AgNaF2 (R-3m)

This crystal was derived from AgCuCl2 (R-3m; itself made from AgCl by substitution) by replacing Cu by Na, then replacing Cl by F.

Method
We optimised the atoms and lattice with plane-wave PBEsol in VASP, keeping the symmetry. We then ran the hybrid HSE06@PBE (GPAW) and rSCAN (GPAW) on the result. For comparison we relaxed it with the machine-learned potential PET-MAD-S 1.6.

Computing times, on virtual CPUs of a shared server
Method | k-points | One run
PBEsol (VASP) | 9×9×9 | not given
rSCAN (GPAW) | 9×9×9 | 6.3 min on 2 CPUs
HSE06@PBE (GPAW) | 5×5×5 | 4.1 min on 2 CPUs
PET-MAD-S 1.6 | n/a | under 1 s on 1 CPU
One run is the wall time to compute the 4-atom cell from scratch, at fixed geometry with those k-points, plus any analysis of its bands, orbitals and charges, which differs between methods.

A machine-learned potential finds that this structure, once disturbed, distorts and gains at least 34 meV per atom.

Structure
The crystal is trigonal (R-3m). Its primitive cell in extended XYZ format, in Å:
4
Lattice="1.6206 2.807 0 -1.6206 2.807 0 0 -1.8713 5.8398" pbc="T T T"
F 0 3.743 1.3
F 0 0 4.539
Na 0 0 0
Ag 0 1.871 2.92

Na has 6 F at 2.28 Å; Ag has 6 F at 2.47 Å.

Properties
Property | Method and value
Band gap (eV) | PBEsol gives 1.28, HSE06@PBE gives 3.28, rSCAN gives 1.89
Formation energy (eV/atom) | PBEsol gives −1.790, PET-MAD-S 1.6 gives −2.065
Volume per atom (Å³) | PBEsol gives 13.28, PET-MAD-S 1.6 gives 13.32
Mean static permittivity | PBEsol gives 9.4
Bulk modulus (GPa) | PET-MAD-S 1.6 gives 59
Harmonic-mean electron mass (m_e) | PBEsol gives 0.525, rSCAN gives 0.567
Mean electronic permittivity | PBEsol gives 2.96
Highest TO phonon at Γ (cm⁻¹) | PBEsol gives 318, PET-MAD-S 1.6 gives 327

In PBEsol the gap is indirect; the valence edge is mainly Ag d and F p.

Stability
At 0 K, PBEsol finds almost no stiffness against one strain.